Computed properties of LaAu2ZnGe (I-4m2)

LaAu2ZnGe was derived from LaAu2ZnAl (I-4m2) by replacing Al by Ge.

The geometry is from r2SCAN (500 eV cutoff) under symmetry constraints. Values from PBEsol follow a separate relaxation.

Computing times, on virtual CPUs of a shared AMD EPYC server
Method | k-points | One run
r2SCAN | 8×8×8 | 43 s on 1 CPU
PBEsol | 8×8×8 | 25 s on 1 CPU
r2SCAN+SOC | 8×8×8 | 88 s on 1 CPU
HSE06 | 7×7×7 | 54 s on 4 CPUs
One run is the wall time to compute the 5-atom cell from scratch, at fixed geometry with those k-points, plus any analysis of its bands, orbitals and charges, which differs between methods.

The plasma energy is the unscreened one, from the bands' slopes on the Fermi surface, which was sampled on a fine grid of its own, and not on the k-mesh. It is not the plasmon's energy, which is shifted by transitions between bands. Among metals that have been measured, Drude fits to optical data mostly come within 10% of such values for simple and noble metals. They are up to about 40% lower for transition metals and their compounds, and lower still for strongly correlated ones. The mean over directions is a root mean square. Spin-orbit coupling can matter with Au: in tests on metals with 5d elements, it lowered the plasma energy by 5% typically and 17% at most. The product ρλ of resistivity and mean free path follows from the Fermi surface alone, which was sampled on a fine grid of its own, and not on the k-mesh. It assumes one mean free path λ for all electrons, and gives neither ρ nor λ by itself. The smaller it is, the less resistivity a thin film's or wire's surfaces add. As a guide to real films it is rough: among metals that have been measured, fits to resistivity against thickness match it for some, and are larger for most, at times tenfold. The mean over directions is a harmonic one, and can be far from the value in any one direction: here the values in the basal plane and along c differ by a factor of up to 1.9. Spin-orbit coupling can matter with Au: in tests on W and Pt, it raised ρλ by 10 to 25%.

The crystal is tetragonal (I-4m2). Its primitive cell in POSCAR format:
LaAu2ZnGe
1.0
-4.4232 0 0
0 4.4232 0
2.2116 -2.2116 -5.3612
Ge Zn La Au
1 1 1 2
Direct
0.75 0.25 0.5
0.25 0.75 0.5
0 0 0
0.6267 0.6267 0.2535
0.3733 0.3733 0.7465

Method | Formation energy (eV/atom) | Volume per atom (Å³) | Drude plasma energy (mean over directions), in eV | Resistivity times mean free path, ρλ (mean over directions), in 10⁻¹⁶ Ω m²
r2SCAN | −0.624 | 20.98 | 4.72 | 15.4
PBEsol | −0.589 | 20.47 | 4.69 | 14.7

It has no band gap in r2SCAN. It has none in HSE06 either.

At 0 K, the machine-learned potential PET-OMat-S finds no imaginary vibration in a supercell of 40 atoms.